Relaxed structures: Hf3Zr2N5

In Hf3Zr2N5, every Hf atom was replaced by Ti, Nb or Mo. Each began in the structure of Hf3Zr2N5, and the atoms and the lattice relaxed within its symmetry.

Hf3Zr2N5 (R-3m), relaxed in LDA (Quantum ESPRESSO):
{"group": "R-3m", "cell": {"a": 3.173, "c": 38.942}, "sites": [["Hf", "3a", 0, 0, 0], ["Hf", "6c", 0, 0, 0.2001], ["N", "3b", 0, 0, 0.5], ["N", "6c", 0, 0, 0.1016], ["N", "6c", 0, 0, 0.3012], ["Zr", "6c", 0, 0, 0.4003]]}

Hf3Zr2N5 (R-3m), relaxed in SCAN (VASP):
{"group": "R-3m", "cell": {"a": 3.199, "c": 39.359}, "sites": [["Hf", "3a", 0, 0, 0], ["Hf", "6c", 0, 0, 0.2002], ["N", "3b", 0, 0, 0.5], ["N", "6c", 0, 0, 0.1023], ["N", "6c", 0, 0, 0.3017], ["Zr", "6c", 0, 0, 0.4005]]}

Ti3Zr2N5 (R-3m), relaxed in LDA (Quantum ESPRESSO):
{"group": "R-3m", "cell": {"a": 3.058, "c": 37.385}, "sites": [["N", "3b", 0, 0, 0.5], ["N", "6c", 0, 0, 0.104], ["N", "6c", 0, 0, 0.3021], ["Ti", "3a", 0, 0, 0], ["Ti", "6c", 0, 0, 0.198], ["Zr", "6c", 0, 0, 0.4009]]}

Nb3Zr2N5 (R-3m), unstable to distortion according to a learned potential, relaxed in LDA (Quantum ESPRESSO):
{"group": "R-3m", "cell": {"a": 3.121, "c": 38.343}, "sites": [["N", "3b", 0, 0, 0.5], ["N", "6c", 0, 0, 0.1016], ["N", "6c", 0, 0, 0.3005], ["Nb", "3a", 0, 0, 0], ["Nb", "6c", 0, 0, 0.1995], ["Zr", "6c", 0, 0, 0.4004]]}

Mo3Zr2N5 (R-3m), unstable to distortion according to a learned potential, relaxed in SCAN (VASP):
{"group": "R-3m", "cell": {"a": 3.157, "c": 37.534}, "sites": [["Mo", "3a", 0, 0, 0], ["Mo", "6c", 0, 0, 0.2008], ["N", "3b", 0, 0, 0.5], ["N", "6c", 0, 0, 0.1019], ["N", "6c", 0, 0, 0.2998], ["Zr", "6c", 0, 0, 0.4015]]}

Mo3Zr2N5 (R-3m), held on the lattice of Hf3Zr2N5, relaxed in LDA (Quantum ESPRESSO):
{"group": "R-3m", "cell": {"a": 3.173, "c": 38.943}, "sites": [["Mo", "3a", 0, 0, 0], ["Mo", "6c", 0, 0, 0.2018], ["N", "3b", 0, 0, 0.5], ["N", "6c", 0, 0, 0.102], ["N", "6c", 0, 0, 0.3], ["Zr", "6c", 0, 0, 0.4015]]}
